Relaxed structures: H2O

Shear strain was applied to H2O between [110] and [001]. The strain is the decrease of the right angle between them, in hundredths of a radian. Only the atoms relaxed in the strained cells.

H2O (I41/amd), relaxed in PBE+D3(BJ) (VASP):
{"group": "I4_1/amd", "origin": 2, "cell": {"a": 4.7, "c": 6.766}, "sites": [["H", "16h", 0, 0.0819, 0.1982], ["O", "8e", 0, 0.25, 0.1098]]}

H2O (I41/amd), +1.8% shear strain between [110] and [001], relaxed in PBE+D3(BJ) (VASP):
{"group": "C2/c", "cell": {"a": 6.646, "b": 6.645, "c": 4.7, "beta": 133.95}, "sites": [["H", "8f", 0.0948, 0.2918, 0.6054], ["H", "8f", 0.2391, 0.04, 0.3985], ["O", "8f", 0.2347, 0.124, 0.2198]]}

H2O (I41/amd), +3.6% shear strain between [110] and [001], relaxed in PBE+D3(BJ) (VASP):
{"group": "C2/c", "cell": {"a": 6.646, "b": 6.645, "c": 4.657, "beta": 133.42}, "sites": [["H", "8f", 0.0969, 0.2927, 0.6072], ["H", "8f", 0.2389, 0.0391, 0.4006], ["O", "8f", 0.2345, 0.123, 0.2198]]}

H2O (I41/amd), +5.4% shear strain between [110] and [001], relaxed in PBE+D3(BJ) (VASP):
{"group": "C2/c", "cell": {"a": 6.648, "b": 6.645, "c": 4.615, "beta": 132.9}, "sites": [["H", "8f", 0.0991, 0.2935, 0.609], ["H", "8f", 0.2386, 0.0381, 0.4026], ["O", "8f", 0.2341, 0.1222, 0.2199]]}
